Relaxed structures: Y3Te2Se

In Y3Te2Se, every Y atom was replaced by Sc, Sn, Gd or Er. Each began in the structure of Y3Te2Se, and the atoms and the lattice relaxed within its symmetry.

Y3Te2Se (P-3m1), relaxed in PBEsol (our DFT code):
{"group": "P-3m1", "cell": {"a": 4.188, "c": 10.417}, "sites": [["Se", "1b", 0, 0, 0.5], ["Te", "2d", "1/3", "2/3", 0.8235], ["Y", "1a", 0, 0, 0], ["Y", "2d", "1/3", "2/3", 0.3573]]}

Y3Te2Se (P-3m1), relaxed in AM05 (Quantum ESPRESSO):
{"group": "P-3m1", "cell": {"a": 4.193, "c": 10.418}, "sites": [["Se", "1b", 0, 0, 0.5], ["Te", "2d", "1/3", "2/3", 0.8236], ["Y", "1a", 0, 0, 0], ["Y", "2d", "1/3", "2/3", 0.3568]]}

Y3Te2Se (P-3m1), relaxed in r2SCAN (VASP):
{"group": "P-3m1", "cell": {"a": 4.253, "c": 10.521}, "sites": [["Se", "1b", 0, 0, 0.5], ["Te", "2d", "1/3", "2/3", 0.8238], ["Y", "1a", 0, 0, 0], ["Y", "2d", "1/3", "2/3", 0.3578]]}

Y3Te2Se (P-3m1), relaxed in MS1 (VASP):
{"group": "P-3m1", "cell": {"a": 4.25, "c": 10.53}, "sites": [["Se", "1b", 0, 0, 0.5], ["Te", "2d", "1/3", "2/3", 0.8238], ["Y", "1a", 0, 0, 0], ["Y", "2d", "1/3", "2/3", 0.3575]]}

Y3Te2Se (P-3m1), relaxed in HSE06 (our DFT code):
{"group": "P-3m1", "cell": {"a": 4.231, "c": 10.489}, "sites": [["Se", "1b", 0, 0, 0.5], ["Te", "2d", "1/3", "2/3", 0.8238], ["Y", "1a", 0, 0, 0], ["Y", "2d", "1/3", "2/3", 0.3577]]}

Y3Te2Se (P-3m1), relaxed in LDA (CP2K):
{"group": "P-3m1", "cell": {"a": 4.156, "c": 10.296}, "sites": [["Se", "1b", 0, 0, 0.5], ["Te", "2d", "1/3", "2/3", 0.8235], ["Y", "1a", 0, 0, 0], ["Y", "2d", "1/3", "2/3", 0.3577]]}

Sc3Te2Se (P-3m1), relaxed in AM05 (Quantum ESPRESSO):
{"group": "P-3m1", "cell": {"a": 3.996, "c": 9.913}, "sites": [["Sc", "1a", 0, 0, 0], ["Sc", "2d", "1/3", "2/3", 0.3622], ["Se", "1b", 0, 0, 0.5], ["Te", "2d", "1/3", "2/3", 0.823]]}

Sc3Te2Se (P-3m1), relaxed in MS1 (VASP):
{"group": "P-3m1", "cell": {"a": 4.063, "c": 10.027}, "sites": [["Sc", "1a", 0, 0, 0], ["Sc", "2d", "1/3", "2/3", 0.363], ["Se", "1b", 0, 0, 0.5], ["Te", "2d", "1/3", "2/3", 0.8234]]}

Sc3Te2Se (P-3m1), relaxed in HSE06 (our DFT code):
{"group": "P-3m1", "cell": {"a": 4.035, "c": 9.964}, "sites": [["Sc", "1a", 0, 0, 0], ["Sc", "2d", "1/3", "2/3", 0.3655], ["Se", "1b", 0, 0, 0.5], ["Te", "2d", "1/3", "2/3", 0.8234]]}

Sc3Te2Se (P-3m1), relaxed in LDA (CP2K):
{"group": "P-3m1", "cell": {"a": 3.957, "c": 9.825}, "sites": [["Sc", "1a", 0, 0, 0], ["Sc", "2d", "1/3", "2/3", 0.3628], ["Se", "1b", 0, 0, 0.5], ["Te", "2d", "1/3", "2/3", 0.8231]]}

Sn3Te2Se (P-3m1), relaxed in PBEsol (our DFT code):
{"group": "P-3m1", "cell": {"a": 4.372, "c": 10.656}, "sites": [["Se", "1b", 0, 0, 0.5], ["Sn", "1a", 0, 0, 0], ["Sn", "2d", "1/3", "2/3", 0.3487], ["Te", "2d", "1/3", "2/3", 0.8257]]}

Sn3Te2Se (P-3m1), relaxed in MS1 (VASP):
{"group": "P-3m1", "cell": {"a": 4.392, "c": 10.758}, "sites": [["Se", "1b", 0, 0, 0.5], ["Sn", "1a", 0, 0, 0], ["Sn", "2d", "1/3", "2/3", 0.3467], ["Te", "2d", "1/3", "2/3", 0.8267]]}

Sn3Te2Se (P-3m1), relaxed in HSE06 (our DFT code):
{"group": "P-3m1", "cell": {"a": 4.417, "c": 10.786}, "sites": [["Se", "1b", 0, 0, 0.5], ["Sn", "1a", 0, 0, 0], ["Sn", "2d", "1/3", "2/3", 0.3478], ["Te", "2d", "1/3", "2/3", 0.8262]]}

Gd3Te2Se (P-3m1), spin-polarized, not the ground state, relaxed in r2SCAN (VASP):
{"group": "P-3m1", "cell": {"a": 4.283, "c": 10.679}, "sites": [["Gd", "1a", 0, 0, 0], ["Gd", "2d", "1/3", "2/3", 0.3561], ["Se", "1b", 0, 0, 0.5], ["Te", "2d", "1/3", "2/3", 0.8239]]}

Gd3Te2Se (P-3m1), spin-polarized, not the ground state, relaxed in HSE06 (our DFT code):
{"group": "P-3m1", "cell": {"a": 4.251, "c": 10.765}, "sites": [["Gd", "1a", 0, 0, 0], ["Gd", "2d", "1/3", "2/3", 0.3578], ["Se", "1b", 0, 0, 0.5], ["Te", "2d", "1/3", "2/3", 0.8232]]}
